Relaxed structures: ScAuGe

In ScAuGe, every Au atom was replaced by Li, Mg or Cd. Each began in the structure of ScAuGe, and the atoms and the lattice relaxed within its symmetry.

ScLiGe (P63mc), unstable to distortion according to a learned potential, relaxed in PBEsol:
{"group": "P6_3mc", "cell": {"a": 4.236, "c": 6.423}, "sites": [["Ge", "2b", "1/3", "2/3", 0.259], ["Li", "2b", "1/3", "2/3", 0.7394], ["Sc", "2a", 0, 0, 0.0008]]}

ScMgGe (P63/mmc), unstable to distortion according to a learned potential, relaxed in PBEsol:
{"group": "P6_3/mmc", "cell": {"a": 4.538, "c": 6.251}, "sites": [["Ge", "2d", "1/3", "2/3", 0.75], ["Mg", "2c", "1/3", "2/3", 0.25], ["Sc", "2a", 0, 0, 0]]}

ScCdGe (P63mc), unstable to distortion according to a learned potential, relaxed in PBEsol:
{"group": "P6_3mc", "cell": {"a": 4.556, "c": 6.384}, "sites": [["Cd", "2b", "1/3", "2/3", 0.747], ["Ge", "2b", "1/3", "2/3", 0.2524], ["Sc", "2a", 0, 0, 0.4998]]}

ScMgGe (P63mc), held on the lattice of ScAuGe, relaxed in r2SCAN:
{"group": "P6_3mc", "cell": {"a": 4.323, "c": 6.916}, "sites": [["Ge", "2b", "1/3", "2/3", 0.2745], ["Mg", "2b", "1/3", "2/3", 0.7301], ["Sc", "2a", 0, 0, 0.4946]]}

ScMgGe (P63mc), held on the lattice of ScAuGe, relaxed in PBEsol:
{"group": "P6_3mc", "cell": {"a": 4.31, "c": 6.786}, "sites": [["Ge", "2b", "1/3", "2/3", 0.2697], ["Mg", "2b", "1/3", "2/3", 0.7332], ["Sc", "2a", 0, 0, 0.4962]]}
